Ca3YZr2N6 (C2/m)

The starting structure is a calculated one from the Alexandria database (agm004630702).

The geometry is from r2SCAN (our DFT code, 500 eV cutoff) under symmetry constraints. Single-point runs followed with the hybrid HSE06 (our DFT code). Values from PBEsol (our DFT code) follow a separate relaxation.

Computing times, on virtual CPUs of a shared AMD EPYC server
Method | k-points | One run
r2SCAN (our DFT code) | 7×7×6 | 3 min on 2 CPUs
r2SCAN (VASP) | 7×7×6 | not given
PBEsol (our DFT code) | 7×7×6 | 96 s on 1 CPU
MVS (VASP) | 7×7×6 | not given
r2SCAN+D3(BJ) (our DFT code) | 7×7×6 | 90 s on 1 CPU
HSE06 (our DFT code) | 7×7×6 | 2.7 min on 8 CPUs
HISS (our DFT code) | 7×7×6 | 2.7 min on 8 CPUs
One run is the wall time to compute the 12-atom cell from scratch, at fixed geometry with those k-points, plus any analysis of its bands, orbitals and charges, which differs between methods.

HSE06 tends to make a metal's bands too wide and its moments too large, so a GGA is often nearer to measurement. The density of states is a broadened average over interpolated bands, and can be 20% or more from the value at the Fermi level itself.

The crystal is monoclinic (C2/m). Its primitive cell in fractional coordinates:
a, b, c = 5.838, 5.838, 5.951 Å; α, β, γ = 99.43°, 99.43°, 120.01°
N 0.2242 0.2242 0.7207
N 0.7758 0.7758 0.2793
N 0.9224 0.5731 0.7188
N 0.0776 0.4269 0.2812
N 0.4269 0.0776 0.2812
N 0.5731 0.9224 0.7188
Ca 0 0 0
Ca 0.6671 0.3329 0
Ca 0.3329 0.6671 0
Y 0.5 0.5 0.5
Zr 0.833 0.167 0.5
Zr 0.167 0.833 0.5

At 0 K, PBEsol finds no imaginary vibration at the zone centre.

Property | Method and value
Formation energy (eV/atom) | r2SCAN gives −1.593, PBEsol gives −1.494
Volume per atom (Å³) | r2SCAN gives 13.83, PBEsol gives 13.52
Bulk modulus (GPa) | PBEsol gives 156
Density of states within 0.4 eV of E_F (states/eV per atom) | r2SCAN gives 0.57, HSE06 gives 0.46, PBEsol gives 0.57
Shear modulus (GPa) | PBEsol gives 100
Debye temperature from elasticity (K) | PBEsol gives 629

It has no band gap in r2SCAN, and the states at the Fermi level are mainly N p. It has none in HSE06 or HISS either.